Relaxed structures: Zr3VN4

Biaxial strain was applied to Zr3VN4 in the (001) plane. Positive strain is tensile. The atoms and the rest of the lattice relaxed, so that the only stress is the imposed one.

Zr3VN4 (Pm-3m), spin-polarized, relaxed in PBE (Quantum ESPRESSO):
{"group": "Pm-3m", "cell": {"a": 4.521}, "sites": [["N", "1a", 0, 0, 0], ["N", "3c", 0, 0.5, 0.5], ["V", "1b", 0.5, 0.5, 0.5], ["Zr", "3d", 0, 0, 0.5]]}

Zr3VN4 (Pm-3m), -0.5% biaxial strain in the (001) plane, spin-polarized, relaxed in PBE (Quantum ESPRESSO):
{"group": "P4/mmm", "cell": {"a": 4.498, "c": 4.53}, "sites": [["N", "1a", 0, 0, 0], ["N", "1c", 0.5, 0.5, 0], ["N", "2e", 0, 0.5, 0.5], ["V", "1d", 0.5, 0.5, 0.5], ["Zr", "1b", 0, 0, 0.5], ["Zr", "2f", 0, 0.5, 0]]}

Zr3VN4 (Pm-3m), +0.5% biaxial strain in the (001) plane, spin-polarized, relaxed in PBE (Quantum ESPRESSO):
{"group": "P4/mmm", "cell": {"a": 4.544, "c": 4.512}, "sites": [["N", "1a", 0, 0, 0], ["N", "1c", 0.5, 0.5, 0], ["N", "2e", 0, 0.5, 0.5], ["V", "1d", 0.5, 0.5, 0.5], ["Zr", "1b", 0, 0, 0.5], ["Zr", "2f", 0, 0.5, 0]]}

Zr3VN4 (Pm-3m), +1% biaxial strain in the (001) plane, spin-polarized, relaxed in PBE (Quantum ESPRESSO):
{"group": "P4/mmm", "cell": {"a": 4.566, "c": 4.503}, "sites": [["N", "1a", 0, 0, 0], ["N", "1c", 0.5, 0.5, 0], ["N", "2e", 0, 0.5, 0.5], ["V", "1d", 0.5, 0.5, 0.5], ["Zr", "1b", 0, 0, 0.5], ["Zr", "2f", 0, 0.5, 0]]}

Zr3VN4 (Pm-3m), +1% biaxial strain in the (001) plane, other dimensions held, spin-polarized, relaxed in PBE (Quantum ESPRESSO):
{"group": "P4/mmm", "cell": {"a": 4.566, "c": 4.521}, "sites": [["N", "1a", 0, 0, 0], ["N", "1c", 0.5, 0.5, 0], ["N", "2e", 0, 0.5, 0.5], ["V", "1d", 0.5, 0.5, 0.5], ["Zr", "1b", 0, 0, 0.5], ["Zr", "2f", 0, 0.5, 0]]}
